Crystal record: Hf5Zr3In2Bi2 (Imm2)

Hf5Zr3In2Bi2 was modelled from Hf4InBi (Cmmm) by replacing 37.5% of the Hf by Zr in an ordered pattern.

Method
Structure relaxed by r2SCAN in the program VASP. Relaxed separately: PBEsol (VASP) and the machine-learned potential SevenNet-0.

Computing times, on virtual CPUs of a shared Intel Xeon server
Method | k-points | One run
r2SCAN (VASP) | 7×7×7 | 4.8 min on 16 CPUs
PBEsol (VASP) | 7×7×7 | 2.2 min on 12 CPUs
SevenNet-0 | n/a | under 1 s on 1 CPU
One run is the wall time to compute the 12-atom cell from scratch, at fixed geometry with those k-points, plus any analysis of its bands, orbitals and charges, which differs between methods.

The density of states is a broadened average over interpolated bands, and can be 20% or more from the value at the Fermi level itself.

Structure
{"space_group": "Imm2 (No. 44)", "abc_angstrom": [5.246, 10.447, 9.851], "angles": [90, 90, 90], "sites": [["In", "4d", 0, 0.2492, 0.0009], ["Zr", "4d", 0, 0.2513, 0.3338], ["Hf", "4d", 0, 0.2486, 0.6663], ["Hf", "2b", 0, 0.5, 0.1627], ["Hf", "2a", 0, 0, 0.1628], ["Zr", "2b", 0.5, 0, 0.3361], ["Hf", "2a", 0, 0, 0.836], ["Bi", "2b", 0.5, 0, 0.0019], ["Bi", "2a", 0, 0, 0.4986]]}

Properties
Property | Method and value
Formation energy (eV/atom) | r2SCAN gives −0.229, PBEsol gives −0.226, SevenNet-0 gives −0.163
Volume per atom (Å³) | r2SCAN gives 22.50, PBEsol gives 21.91, SevenNet-0 gives 22.91
Bulk modulus (GPa) | SevenNet-0 gives 103
Density of states within 0.4 eV of E_F (states/eV per atom) | r2SCAN gives 0.65, PBEsol gives 0.77

It has no band gap in r2SCAN, and the states at the Fermi level are mainly Hf d and Zr d.

Stability
At 0 K, SevenNet-0 finds no imaginary vibration in a supercell of 24 atoms.